Tetragonal AgAu2N from first principles

This crystal was built from AgCu2N (P4/mmm; itself made from Cu3N by substitution) by replacing Cu by Au.

Structure relaxed by PBEsol in the program VASP. Also run on that structure: LAK (VASP). Relaxed separately: the machine-learned potential PET-OMat-S.

Computing times, on virtual CPUs of a shared server
Method | k-points | One run
PBEsol (VASP) | 9×9×7 | 34 s on 1 CPU
LAK (VASP) | 9×9×7 | 4.2 min on 1 CPU
PET-OMat-S | n/a | under 1 s on 1 CPU
One run is the wall time to compute the 4-atom cell from scratch, at fixed geometry with those k-points, plus any analysis of its bands, orbitals and charges, which differs between methods.

The crystal is tetragonal (P4/mmm). Its primitive cell in JSON:
{"lattice_angstrom": [[4.1867, 0.0, 0.0], [0.0, 4.1867, 0.0], [0.0, 0.0, 4.3314]], "species": ["N", "Au", "Au", "Ag"], "fractional": [[0.0, 0.0, 0.0], [0.0, 0.5, 0.0], [0.5, 0.0, 0.0], [0.0, 0.0, 0.5]]}

At 0 K, PET-OMat-S finds a vibration that is very soft or unstable. In PBEsol it is unstable against its elements.

Property | PBEsol | PET-OMat-S | LAK
Band gap (eV) | 0.00 | n/a | 0.30
Formation energy (eV/atom) | 0.737 | 0.681 | n/a
Volume per atom (Å³) | 18.98 | 20.33 | n/a
Bulk modulus (GPa) | 108 | 84 | n/a
Shear modulus (GPa) | 26 | 16 | n/a

It has no band gap in PBEsol.